Relaxed structures: V5Se4

In V5Se4, one V atom in 15 (7-fold site) was replaced by Cu, Cd or Pb. All runs used one cell of 27 atoms, in which the atoms and the lattice relaxed.

Cu substituting for V (7-fold site) in V5Se4 (I4/m), 1 in 15, relaxed in PBEsol:
27
Lattice="4.5913 4.5672 4.9813 -4.5956 4.5716 4.9813 -4.5913 -4.5672 4.9813" pbc="T T T"
Se -2.589 -0.524 3.321
Se -0.553 2.546 3.321
V -1.773 1.107 4.973
Se -4.042 2.043 5.039
Se 2.073 3.999 5.044
V -4.588 4.578 5.02
V 1.055 1.713 5.066
V -3.536 -2.855 6.557
Se -2.518 -0.569 6.579
V -2.823 3.471 6.633
V 2.818 5.675 6.65
Se -0.576 2.564 6.66
V -5.68 2.806 6.758
V -7.447 -1.134 8.302
V -1.755 1.047 8.302
V 1.096 1.768 8.302
Se -3.981 1.978 8.302
V -4.573 4.572 8.302
Se -2.072 5.185 8.302
Cu -1.096 7.466 8.302
V -5.68 2.806 9.846
Se -6.629 0.555 9.943
Se -0.576 2.564 9.944
V -2.823 3.471 9.971
Se -4.042 2.043 11.565
V -4.588 4.578 11.584
Se -2.038 5.122 11.642

Cu substituting for V (7-fold site) in V5Se4 (I4/m), 1 in 15, relaxed in r2SCAN:
27
Lattice="4.6399 4.5993 5.1151 -4.637 4.5965 5.1151 -4.6399 -4.5993 5.1151" pbc="T T T"
Se -2.599 -0.564 3.41
Se -0.6 2.558 3.41
V -1.756 1.074 5.101
V 1.006 1.684 5.203
Se -4.04 2.06 5.17
Se 2.126 3.988 5.175
V -4.628 4.605 5.162
V -3.634 -2.915 6.733
Se -2.514 -0.611 6.761
Se -0.619 2.565 6.843
V -2.888 3.537 6.819
V 2.884 5.673 6.834
V -5.683 2.853 6.945
V -7.539 -1.116 8.525
V -1.749 1.018 8.525
V 1.071 1.746 8.525
Se -3.983 1.997 8.525
V -4.625 4.593 8.525
Se -2.126 5.269 8.525
Cu -1.009 7.539 8.525
V -5.683 2.853 10.105
Se -6.715 0.587 10.214
Se -0.619 2.565 10.207
V -2.888 3.537 10.232
Se -4.04 2.06 11.88
V -4.628 4.605 11.888
Se -2.075 5.187 11.952

Cd substituting for V (7-fold site) in V5Se4 (I4/m), 1 in 15, relaxed in PBEsol:
27
Lattice="4.6017 4.6076 5.0494 -4.6091 4.6151 5.0494 -4.6017 -4.6076 5.0494" pbc="T T T"
V 0.002 0.014 0.08
Se -2.578 -0.556 3.366
Se -0.518 2.592 3.366
V -1.743 1.119 4.975
V 1.049 1.712 5.137
Se -3.994 2.051 5.143
Se 2.009 4.113 5.201
V -3.553 -2.896 6.645
Se -2.593 -0.495 6.581
V 0.002 0.014 6.652
Se -0.585 2.559 6.742
V -2.823 3.514 6.668
V -5.681 2.847 6.841
V 2.858 5.727 6.807
V -7.439 -1.133 8.416
V -1.766 1.081 8.416
V 1.08 1.784 8.416
Se -3.976 2.049 8.416
V -4.581 4.622 8.416
Se -2.1 5.064 8.416
Cd -1.201 7.468 8.416
V -5.681 2.847 9.991
Se -6.652 0.583 10.069
Se -0.585 2.559 10.089
V -2.823 3.514 10.163
Se -3.994 2.051 11.688
Se -2.05 5.19 11.812

Pb substituting for V (7-fold site) in V5Se4 (I4/m), 1 in 15, relaxed in PBEsol:
27
Lattice="6.4693 7.3975 6.5301 -3.1963 5.7923 4.9277 -4.8088 -6.0804 3.3733" pbc="T T T"
Se 0.364 3.086 3.017
V 0.566 0.494 3.08
Pb 3.284 3.817 3.412
Se -1.955 0.262 3.769
V -3.392 -4.399 4.51
V 1.817 1.937 4.826
V -0.737 2.046 5.016
V -3.124 5.762 5.021
Se -2.913 3.212 5.277
Se 0.884 3.519 6.441
V -1.283 4.692 6.47
V -6.549 -1.845 6.761
Se -1.283 0.815 7.128
V -3.952 4.629 7.061
Se 4.059 7.16 7.057
Se -0.116 6.612 7.776
Se -5.285 0 7.892
V 2.513 2.553 8.108
V 5.192 9.05 8.222
V -0.133 2.574 8.606
Se -2.313 3.667 8.607
Se 1.441 4.176 9.66
V -0.753 5.22 9.835
V -3.277 5.315 10.205
Se 0.489 7.022 11.216
Se -1.717 4.234 11.934
V -1.995 6.745 11.88

Pb substituting for V (7-fold site) in V5Se4 (I4/m), 1 in 15, relaxed in r2SCAN:
27
Lattice="6.2128 7.4121 6.7281 -3.2583 5.8866 5.1702 -4.7096 -6.1942 3.6816" pbc="T T T"
Se 0.233 3.019 3.216
Pb 3.168 3.851 3.512
Se -1.938 0.149 3.846
V -3.47 -4.55 4.94
V 1.727 1.895 5.034
V -3.21 5.724 5.138
V -0.759 1.846 5.341
Se -2.966 3.185 5.44
V -0.184 -0.506 5.561
Se 0.733 3.437 6.797
V -1.508 4.787 6.753
V -6.563 -1.765 7.182
Se 3.782 7.088 7.225
V -3.922 4.653 7.253
Se -1.415 0.737 7.464
Se -0.228 6.693 8.204
V 5.061 8.925 8.314
Se -5.359 0.008 8.507
V -2.717 6.336 8.484
V 2.253 2.56 8.68
Se -2.354 3.806 9.015
V -0.115 2.411 9.114
Se 1.33 4.289 10.201
V -0.898 5.497 10.411
Se 0.268 7.216 11.905
Se -1.803 4.236 12.427
V -2.163 6.767 12.566
